Computed properties of Lu4N3 (I4/mmm)

Lu4N3 was built from Y4N3 (I4/mmm) by replacing Y by Lu.

Method
Structure relaxed by r2SCAN in a DFT program. Relaxed separately: the hybrid HSE06 and PBEsol.

Computing times, on virtual CPUs of a shared AMD EPYC server
Method | k-points | One run
r2SCAN | 11×11×11 | 1.8 min on 1 CPU
PBEsol | 11×11×11 | 73 s on 1 CPU
r2SCAN+SOC | 11×11×11 | 2.1 min on 2 CPUs
HSE06 | 9×9×9 | 65 s on 12 CPUs
One run is the wall time to compute the 7-atom cell from scratch, at fixed geometry with those k-points, plus any analysis of its bands, orbitals and charges, which differs between methods.

The resistivity is only the part that phonons cause in a perfect, ordered crystal, by the Boltzmann equation with harmonic phonons and no thermal expansion. In tests, half of 74 compounds measured 1.1 to 2 times r2SCAN's value, or 1.2 to 2.1 times PBEsol's, in part from their defects. A quarter measured more, carbides often several times as much, and a few about a third less than was computed. The mean over directions is the inverse of the mean conductivity, and is near a polycrystal's value. HSE06 tends to make a metal's bands too wide and its moments too large, so a GGA is often nearer to measurement. The density of states is a broadened average over interpolated bands, and can be 20% or more from the value at the Fermi level itself.

Structure
The crystal is tetragonal (I4/mmm). Its primitive cell in POSCAR format:
Lu4N3
1.0
-2.3726 2.3726 4.7491
2.3726 -2.3726 4.7491
2.3726 2.3726 -4.7491
N Lu
3 4
Direct
0 0 0
0.75 0.25 0.5
0.25 0.75 0.5
0.5 0 0.5
0 0.5 0.5
0.2398 0.2398 0
0.7602 0.7602 0

Properties
Formation energy (eV/atom): r2SCAN gives −1.704, HSE06 gives −1.541, PBEsol gives −1.606
Volume per atom (Å³): r2SCAN gives 15.28, HSE06 gives 15.49, PBEsol gives 14.96
Resistivity from phonons at 300 K (mean over directions), in μΩ cm: r2SCAN gives 30.3, PBEsol gives 25.5
Bulk modulus (GPa): PBEsol gives 149
Density of states at E_F (states/eV per atom): r2SCAN gives 0.28, HSE06 gives 0.23, PBEsol gives 0.28

It has no band gap in r2SCAN, and the states at the Fermi level are mainly Lu d. It has none in HSE06 either.

Stability
At 0 K, r2SCAN finds no imaginary vibration in a supercell of 448 atoms.